Relaxed structures: BaPtPdAl2

In BaPtPdAl2, one Ba atom in 6 was replaced by Rb or Sr. All runs used one cell of 30 atoms, in which the atoms and the lattice relaxed.

BaPtPdAl2 (Cmme), relaxed in PBEsol:
{"group": "Cmme", "cell": {"a": 6.275, "b": 6.351, "c": 10.296}, "sites": [["Al", "4b", 0.25, 0, 0.5], ["Al", "4g", 0, 0.25, 0.117], ["Ba", "4g", 0, 0.25, 0.7551], ["Pd", "4a", 0.25, 0, 0], ["Pt", "4g", 0, 0.25, 0.374]]}

Rb substituting for Ba in BaPtPdAl2 (Cmme), 1 in 6, relaxed in PBEsol:
{"group": "Cmm2", "cell": {"a": 6.289, "b": 18.945, "c": 10.315}, "sites": [["Al", "2a", 0, 0, 0.8831], ["Al", "2b", 0, 0.5, 0.1191], ["Al", "4c", 0.25, 0.25, 0.5], ["Al", "4e", 0, 0.1661, 0.1174], ["Al", "4e", 0, 0.3336, 0.8831], ["Al", "8f", 0.2479, 0.0832, 0.4992], ["Ba", "2b", 0, 0.5, 0.7546], ["Ba", "4e", 0, 0.1668, 0.7554], ["Ba", "4e", 0, 0.3337, 0.2446], ["Pd", "4c", 0.25, 0.25, 0.0004], ["Pd", "8f", 0.2491, 0.4169, 0.9996], ["Pt", "2a", 0, 0, 0.6261], ["Pt", "2b", 0, 0.5, 0.3759], ["Pt", "4e", 0, 0.1678, 0.3741], ["Pt", "4e", 0, 0.3336, 0.6256], ["Rb", "2a", 0, 0, 0.2445]]}

Rb substituting for Ba in BaPtPdAl2 (Cmme), 1 in 6, relaxed in r2SCAN:
{"group": "Cmm2", "cell": {"a": 6.361, "b": 19.128, "c": 10.383}, "sites": [["Al", "2a", 0, 0, 0.885], ["Al", "2b", 0, 0.5, 0.1169], ["Al", "4c", 0.25, 0.25, 0.4998], ["Al", "4e", 0, 0.1662, 0.1156], ["Al", "4e", 0, 0.3338, 0.8854], ["Al", "8f", 0.2475, 0.083, 0.4991], ["Ba", "2b", 0, 0.5, 0.7549], ["Ba", "4e", 0, 0.1669, 0.7556], ["Ba", "4e", 0, 0.3338, 0.2445], ["Pd", "4c", 0.25, 0.25, 0.0005], ["Pd", "8f", 0.2496, 0.4169, 0.9999], ["Pt", "2a", 0, 0, 0.6246], ["Pt", "2b", 0, 0.5, 0.3769], ["Pt", "4e", 0, 0.1678, 0.3755], ["Pt", "4e", 0, 0.3336, 0.6238], ["Rb", "2a", 0, 0, 0.244]]}

Sr substituting for Ba in BaPtPdAl2 (Cmme), 1 in 6, relaxed in PBEsol:
{"group": "Cmm2", "cell": {"a": 6.261, "b": 18.998, "c": 10.259}, "sites": [["Al", "2a", 0, 0, 0.8858], ["Al", "2b", 0, 0.5, 0.1208], ["Al", "4c", 0.25, 0.25, 0.4984], ["Al", "4e", 0, 0.1658, 0.1185], ["Al", "4e", 0, 0.3339, 0.8831], ["Al", "8f", 0.2484, 0.0818, 0.4977], ["Ba", "2b", 0, 0.5, 0.7563], ["Ba", "4e", 0, 0.1668, 0.7543], ["Ba", "4e", 0, 0.3337, 0.2448], ["Pd", "4c", 0.25, 0.25, 0.0006], ["Pd", "8f", 0.2497, 0.0826, 0.0027], ["Pt", "2a", 0, 0, 0.6283], ["Pt", "2b", 0, 0.5, 0.371], ["Pt", "4e", 0, 0.165, 0.3726], ["Pt", "4e", 0, 0.3344, 0.6236], ["Sr", "2a", 0, 0, 0.2443]]}

Sr substituting for Ba in BaPtPdAl2 (Cmme), 1 in 6, relaxed in r2SCAN:
{"group": "Cmm2", "cell": {"a": 6.34, "b": 19.167, "c": 10.312}, "sites": [["Al", "2a", 0, 0, 0.8888], ["Al", "2b", 0, 0.5, 0.1203], ["Al", "4c", 0.25, 0.25, 0.4983], ["Al", "4e", 0, 0.1654, 0.1171], ["Al", "4e", 0, 0.3338, 0.8851], ["Al", "8f", 0.2473, 0.0813, 0.4969], ["Ba", "2b", 0, 0.5, 0.7565], ["Ba", "4e", 0, 0.1667, 0.7544], ["Ba", "4e", 0, 0.3336, 0.2449], ["Pd", "4c", 0.25, 0.25, 0.0011], ["Pd", "8f", 0.2498, 0.4175, 0.0032], ["Pt", "2a", 0, 0, 0.6276], ["Pt", "2b", 0, 0.5, 0.3714], ["Pt", "4e", 0, 0.1648, 0.3734], ["Pt", "4e", 0, 0.3346, 0.6212], ["Sr", "2a", 0, 0, 0.2437]]}
